Au2SbCuIn2 (P-4m2)

Au2SbCuIn2 was built from Au2AgCuIn2 (P-4m2; itself made from AuIn2 by substitution) by replacing Ag by Sb.

Structure relaxed by r2SCAN in our DFT code. Relaxed separately: the hybrid HSE06 (our DFT code), PBEsol (our DFT code) and the machine-learned potential SevenNet-l3i5.

Computing times, on virtual CPUs of a shared AMD EPYC server
Method | k-points | One run
r2SCAN (our DFT code) | 10×10×6 | 98 s on 1 CPU
r2SCAN (VASP) | 10×10×6 | not given
PBEsol (our DFT code) | 10×10×6 | 54 s on 1 CPU
r2SCAN-L (VASP) | 10×10×6 | not given
r2SCAN+SOC (our DFT code) | 10×10×6 | 2 min on 2 CPUs
HSE06 (our DFT code) | 8×8×5 | 68 s on 6 CPUs
SevenNet-l3i5 | n/a | under 1 s on 1 CPU
One run is the wall time to compute the 6-atom cell from scratch, at fixed geometry with those k-points, plus any analysis of its bands, orbitals and charges, which differs between methods.

A machine-learned potential finds that this structure, once disturbed, distorts and gains at least 12 meV per atom. HSE06 tends to make a metal's bands too wide and its moments too large, so a GGA is often nearer to measurement. The density of states is a broadened average over interpolated bands, and can be 20% or more from the value at the Fermi level itself.

data_Au2SbCuIn2
_symmetry_space_group_name_H-M 'P-4m2'
_symmetry_Int_Tables_number 115
_cell_length_a 4.503
_cell_length_b 4.503
_cell_length_c 6.637
_cell_angle_alpha 90
_cell_angle_beta 90
_cell_angle_gamma 90
loop_
_atom_site_label
_atom_site_fract_x
_atom_site_fract_y
_atom_site_fract_z
Cu1 0 0 0.5
Sb1 0.5 0.5 0
In1 0 0 0
In2 0.5 0.5 0.5
Au1 0 0.5 0.2684

Property | r2SCAN | HSE06 | PBEsol | SevenNet-l3i5
Formation energy (eV/atom) | −0.059 | −0.070 | −0.029 | −0.043
Volume per atom (Å³) | 22.43 | 22.67 | 21.96 | 23.50
Bulk modulus (GPa) | n/a | 76 | 86 | 69
Density of states at E_F (states/eV per atom) | 0.31 | 0.27 | 0.32 | n/a
Highest phonon at Γ (cm⁻¹) | n/a | 151 | 159 | 128

It has no band gap in r2SCAN. It has none in HSE06 either.

At 0 K, PBEsol finds no imaginary vibration at the zone centre, though SevenNet-l3i5 finds a vibration that is very soft or unstable.